Orthorhombic Sr3Ti2CrO9 from first principles

The starting structure is that of Ba2SrTi3O9 (Cmm2), with the Ti on one of its sites replaced by Cr, and Ba replaced by Sr.

VASP relaxed the atoms and the lattice in PBE+U, with PBE PAW potentials (O, Ti_pv, Cr_pv, Sr_sv), a 520 eV cutoff, Gaussian smearing of 0.05 eV, U = 3.7 eV on Cr d and 4×4×6 k-points along the computed cell's own vectors. r2SCAN was run once at that geometry, with no U, from the same starting spins. Its potential for Cr has the 3p shell in the core. The spins are collinear and spin–orbit coupling is left out, so no moment has an orbital part. An atom's moment is the part within a sphere round it, so the atoms' moments needn't add up to the cell's. In a test, such moments on V to Ni lay typically 0.2 to 0.4 μB from measured ordered moments.

Computing times, on virtual CPUs of a shared server
Method | k-points | Work | Runs | Total CPU time
PBE+U (VASP) | 4×4×6 | 1 cell of 15 atoms, relaxed | 8 | 1.9 h
r2SCAN (VASP) | 4×4×6 | 1 cell of 15 atoms, fixed geometry | 1 | 51 min
A total includes any relaxation, mostly from another method's geometry, and further runs for band edges, spin states, other properties or references, whose cells and meshes can differ.

In a metal, r2SCAN tends to overstate moments. The PBE+U formation energy is against the pure elements, each relaxed by the same method but with no U on Cr. It includes the fitted corrections of Wang et al. (2021) that the Materials Project uses: −0.687 eV for each O and −1.999 eV for each Cr. In a test on known compounds, such values lay typically 0.05 eV per atom from measured enthalpies, and over 0.18 in one case of ten. It doesn't show whether the crystal is stable against other compounds.

Property | Method and value
Net spin moment of the 15-atom cell | PBE+U gives 2.09 μB, r2SCAN gives 2.00 μB
Formation energy | PBE+U gives −3.227 eV/atom
Volume | PBE+U gives 12.10 Å³ per atom

In PBE+U the state given has parallel spins, and no gap or one of under 0.1 eV. Its spins started with sizes of 0.6 μB on Ti and 4 μB on Cr. The crystal was relaxed from a start with parallel spins. No other order was tried, so the true one is left open. The relaxation kept the symmetry of the atoms and their starting spins. Any distortions of under 0.02 Å were then averaged out. The crystal started in the space group Cmm2 and ended in Cmmm.

The crystal is orthorhombic, Cmmm (No. 65), with a = 5.567 Å, b = 16.702 Å, c = 3.903 Å. These and the sites are of the conventional cell, and the computed one has 15 atoms.

Element | Site | Position | Spin moment in PBE+U (μB) | Spin moment in r2SCAN (μB)
O | 4i | 0, 0.1665, 0 | −0.02 | −0.01
O | 2b | 0, 1/2, 0 | −0.18 | −0.14
O | 8q | 0.2509, 0.0831, 1/2 | −0.02 | 0.00
O | 4f | 1/4, 1/4, 1/2 | −0.01 | 0.00
Ti | 4j | 0, 0.1653, 1/2 | 0.02 | 0.02
Cr | 2c | 0, 1/2, 1/2 | 2.34 | 2.06
Sr | 2a | 0, 0, 0 | 0.00 | 0.00
Sr | 4i | 0, 0.3334, 0 | 0.00 | 0.00